Relaxed structures: Pt5S3Se6Te

One point defect at a time was put into Pt5S3Se6Te: Se-on-S antisite (site 3 of 3); S interstitial. The perfect cell has 45 atoms. Its lattice was held, and the atoms relaxed.

A neutral Se-on-S antisite (site 3 of 3) in Pt5S3Se6Te (P3m1), 45-atom cell, relaxed in r2SCAN+D3(BJ):
{"group": "P31m", "cell": {"a": 6.428, "c": 25.746}, "sites": [["Pt", "3c", 0, 0.3329, 0.8001], ["Pt", "3c", 0, 0.3333, 0.5972], ["Pt", "3c", 0, 0.3333, 0.4052], ["Pt", "3c", 0, 0.3334, 0.2012], ["Pt", "3c", 0, 0.3378, 0.9932], ["S", "1a", 0, 0, 0.1561], ["S", "2b", "1/3", "2/3", 0.1558], ["S", "2b", "1/3", "2/3", 0.946], ["S", "3c", 0, 0.6667, 0.4506], ["Se", "1a", 0, 0, 0.3553], ["Se", "1a", 0, 0, 0.5466], ["Se", "1a", 0, 0, 0.7492], ["Se", "1a", 0, 0, 0.9415], ["Se", "2b", "1/3", "2/3", 0.3553], ["Se", "2b", "1/3", "2/3", 0.5466], ["Se", "2b", "1/3", "2/3", 0.7496], ["Se", "3c", 0, 0.6663, 0.8506], ["Se", "3c", 0, 0.6667, 0.6478], ["Se", "3c", 0, 0.667, 0.2514], ["Te", "3c", 0, 0.6707, 0.0509]]}

A neutral Se-on-S antisite (site 3 of 3) in Pt5S3Se6Te (P3m1), 45-atom cell, relaxed in rVV10:
{"group": "P31m", "cell": {"a": 6.587, "c": 25.471}, "sites": [["Pt", "3c", 0, 0.3328, 0.7992], ["Pt", "3c", 0, 0.3333, 0.5966], ["Pt", "3c", 0, 0.3333, 0.4041], ["Pt", "3c", 0, 0.3334, 0.2018], ["Pt", "3c", 0, 0.338, 0.9952], ["S", "1a", 0, 0, 0.1554], ["S", "2b", "1/3", "2/3", 0.1552], ["S", "2b", "1/3", "2/3", 0.9467], ["S", "3c", 0, 0.6667, 0.4506], ["Se", "1a", 0, 0, 0.3528], ["Se", "1a", 0, 0, 0.5446], ["Se", "1a", 0, 0, 0.747], ["Se", "1a", 0, 0, 0.942], ["Se", "2b", "1/3", "2/3", 0.3528], ["Se", "2b", "1/3", "2/3", 0.5446], ["Se", "2b", "1/3", "2/3", 0.7474], ["Se", "3c", 0, 0.6663, 0.8512], ["Se", "3c", 0, 0.6668, 0.6486], ["Se", "3c", 0, 0.667, 0.2534], ["Te", "3c", 0, 0.6706, 0.0542]]}

A neutral S interstitial in Pt5S3Se6Te (P3m1), 45-atom cell, relaxed in r2SCAN+D3(BJ):
46
Lattice="0 6.4277 0 -5.5665 -3.2138 0 0 0 25.746" pbc="T T T"
Te -3.71 2.101 1.255
Te 0 2.1 1.256
Te -1.857 5.315 1.255
S -1.847 0.977 3.717
S -3.72 4.19 3.717
S 0 4.187 3.708
Pt -3.71 -0.099 4.867
Pt -1.856 3.114 4.867
Pt 0 6.321 4.875
Se -3.701 2.035 6.162
Se 0 2.032 6.155
Se -1.865 5.249 6.162
Se 0 4.154 8.503
Se -1.736 0.928 8.695
Se -3.831 4.142 8.695
Pt -3.695 -0.081 9.886
Pt -1.872 3.133 9.886
Pt 0 6.123 10.023
S -3.602 1.962 11.11
S -1.965 5.176 11.11
S 0 2.788 11.306
S 0 0.93 11.958
Se -3.686 -2.055 14.507
Se -1.881 1.158 14.507
Se 0 4.375 14.485
Pt -3.715 0.086 15.82
Pt 0 0.086 15.801
Pt -1.852 3.3 15.82
Se -1.852 -0.984 17.092
Se -3.714 2.23 17.092
Se 0 2.215 17.101
Se -3.711 -2.121 19.52
Se -1.856 1.092 19.52
Se 0 4.305 19.519
Pt -3.711 0.018 20.812
Pt 0 0.018 20.811
Pt -1.855 3.232 20.812
Se -1.856 -1.055 22.101
Se -3.711 2.159 22.101
Se 0 2.158 22.103
S -1.854 1.036 24.334
S 0 4.249 24.333
S -3.712 4.25 24.334
Pt -3.711 -0.038 25.536
Pt -1.855 3.176 25.536
Pt 0 6.389 25.537

A neutral S interstitial in Pt5S3Se6Te (P3m1), 45-atom cell, relaxed in rVV10:
46
Lattice="0 6.5871 0 -5.7046 -3.2935 0 0 0 25.4709" pbc="T T T"
Te -3.803 2.15 1.296
Te 0 2.149 1.299
Te -1.902 5.443 1.296
S -1.893 1.029 3.688
S -3.812 4.322 3.688
S 0 4.315 3.679
Pt -3.802 -0.075 4.854
Pt -1.902 3.218 4.854
Pt 0 6.504 4.857
Se -3.796 2.113 6.164
Se 0 2.106 6.16
Se -1.909 5.407 6.164
Se 0 4.312 8.411
Se -1.789 1.019 8.599
Se -3.916 4.312 8.599
Pt -3.783 -0.021 9.819
Pt -1.921 3.272 9.819
Pt 0 6.333 9.935
S -3.698 2.071 11.059
S -2.006 5.364 11.059
S 0 2.915 11.245
S 0 1.021 11.878
Se 0 4.435 14.238
Se -3.765 -2.171 14.259
Se -1.94 1.122 14.259
Pt -3.81 0.027 15.586
Pt 0 0.029 15.57
Pt -1.895 3.321 15.586
Se -1.9 -1.067 16.875
Se -3.805 2.227 16.875
Se 0 2.21 16.891
Se -1.901 1.087 19.241
Se -3.803 4.381 19.241
Se 0 4.38 19.24
Pt 0 6.574 20.55
Pt -3.803 -0.013 20.55
Pt -1.901 3.281 20.55
Se -3.803 2.182 21.858
Se 0 2.182 21.861
Se -1.902 5.476 21.858
S -1.899 1.057 24.073
S 0 4.348 24.072
S -3.805 4.35 24.073
Pt -3.803 -0.044 25.289
Pt -1.901 3.25 25.289
Pt 0 6.543 25.29
